Computed properties of NbMoCo (P3m1)

This crystal was built from WMoCo (P3m1; itself made from Mo by substitution) by replacing W by Nb.

Method
We optimised the atoms and lattice with plane-wave r2SCAN in VASP, keeping the symmetry. For comparison we relaxed it with PBEsol (VASP) and the machine-learned potential MACE-MPA-0.

Computing times, on virtual CPUs of a shared Intel Xeon server
Method | k-points | One run
r2SCAN (VASP) | 17×17×6 | not given
PBEsol (VASP) | 17×17×6 | not given
mBEEF (VASP) | 17×17×6 | not given
RPA@PBEsol (VASP) | n/a | not given
MACE-MPA-0 | n/a | 1.1 s on 1 CPU
PBEsol+DMFT (w2dynamics) | 26×26×10 | 17 min on 8 CPUs
One run is the wall time to compute the 3-atom cell from scratch, at fixed geometry with those k-points, plus any analysis of its bands, orbitals and charges, which differs between methods. The RPA's time for a cell covers about twenty starts of its program, on the primitive cell and several k-meshes, which count as one run. DMFT's k-points and times are for primitive cells, which can have fewer atoms, and one run covers its bands and all the iterations of its loop.

A machine-learned potential finds that this structure, once disturbed, distorts and gains at least 267 meV per atom. r2SCAN tends to overstate a metal's moments. The density of states is a broadened average over interpolated bands, and can be 20% or more from the value at the Fermi level itself. Bulk NbMoCo was computed with parallel spins. At its relaxed geometry under PBEsol, the lower of two antiparallel starts ends within 15 meV per magnetic atom, so the true order is left open. That test may not hold for r2SCAN, which finds much larger moments.

Properties
Formation energy (eV/atom): r2SCAN gives 0.336, PBEsol gives 0.282, MACE-MPA-0 gives 0.259
Spin moment per atom (μB): r2SCAN gives 0.49, PBEsol gives 0.16
Volume per atom (Å³): r2SCAN gives 15.15, PBEsol gives 14.50, MACE-MPA-0 gives 15.28
Density of states at E_F (states/eV per atom): r2SCAN gives 0.89, PBEsol gives 1.11

It has no band gap in r2SCAN, and the states at the Fermi level are mainly Mo d, Nb d and Co d. Dynamical mean-field theory (PBEsol+DMFT in w2dynamics; U = 7.3 eV and J = 0.88 eV on Co d; U = 3.2 eV and J = 0.53 eV on Mo d; U = 3 eV and J = 0.48 eV on Nb d) describes the paramagnet at 600 K. Such results depend on U and J. The paramagnet is a Fermi liquid. It has a mass enhancement of 1.6 and no large unscreened d moment.

Stability
At 0 K, MACE-MPA-0 finds it unstable against strain. In r2SCAN it is unstable against its elements. The RPA's numerical error is about 5 meV per atom in a crystal with a clear gap and 15 in one without (40 in a magnetic metal), or at times three times that, so it doesn't resolve smaller differences. Its formation energies count from magnetic elements whose own energies can be 0.1 to 0.2 eV per atom off. In RPA@PBEsol (VASP), at the r2SCAN geometry and so with some strain energy, this crystal's formation energy from the elements is 0.342 eV/atom.

Structure
data_NbMoCo
_symmetry_space_group_name_H-M 'P3m1'
_symmetry_Int_Tables_number 156
_cell_length_a 2.745
_cell_length_b 2.745
_cell_length_c 6.964
_cell_angle_alpha 90
_cell_angle_beta 90
_cell_angle_gamma 120
loop_
_atom_site_label
_atom_site_fract_x
_atom_site_fract_y
_atom_site_fract_z
Co1 0.6667 0.3333 0.34
Mo1 0.3333 0.6667 0.6465
Nb1 0 0 0.0135